Relaxed structures: TiMnZnPb

Films of TiMnZnPb with (110) faces were cut to different thicknesses. Each has the bulk's composition, and bare surfaces. Indices refer to the conventional cell of the ordered crystal (Pmm2). The in-plane lattice was held at the bulk's, and all atoms relaxed.

The (110) surface of TiMnZnPb (Pmm2), 7.1 Å film, spin-polarized, relaxed in PBEsol (VASP) (doubtful):
12
Lattice="5.8562 0 0 0 4.8969 0 0 0 17.7104" pbc="T T F"
Pb 5.831 2.915 6.058
Ti 1.617 0.417 6.622
Mn 4.186 0.382 6.733
Zn 3.012 2.853 6.664
Zn 2.962 1.33 8.855
Pb 5.833 1.33 8.855
Ti 1.561 3.779 8.855
Mn 4.272 3.779 8.855
Mn 4.186 2.278 10.977
Zn 3.012 4.705 11.047
Ti 1.617 2.243 11.089
Pb 5.831 4.643 11.653

The (110) surface of TiMnZnPb (Pmm2), 9.4 Å film, spin-polarized, relaxed in PBEsol (VASP) (doubtful):
16
Lattice="5.8562 0 0 0 4.8969 0 0 0 20.0656" pbc="T T F"
Pb 5.813 2.878 6.002
Ti 1.64 0.366 6.605
Zn 3.023 2.777 6.694
Mn 4.145 0.292 6.766
Pb 5.848 1.326 8.763
Zn 2.975 1.232 8.933
Ti 1.588 3.727 8.862
Mn 4.25 3.672 8.963
Mn 4.25 2.102 11.103
Zn 2.975 4.543 11.133
Ti 1.588 2.047 11.204
Pb 5.848 4.448 11.302
Mn 4.145 0.585 13.3
Zn 3.023 2.997 13.372
Ti 1.64 0.512 13.461
Pb 5.813 2.896 14.063
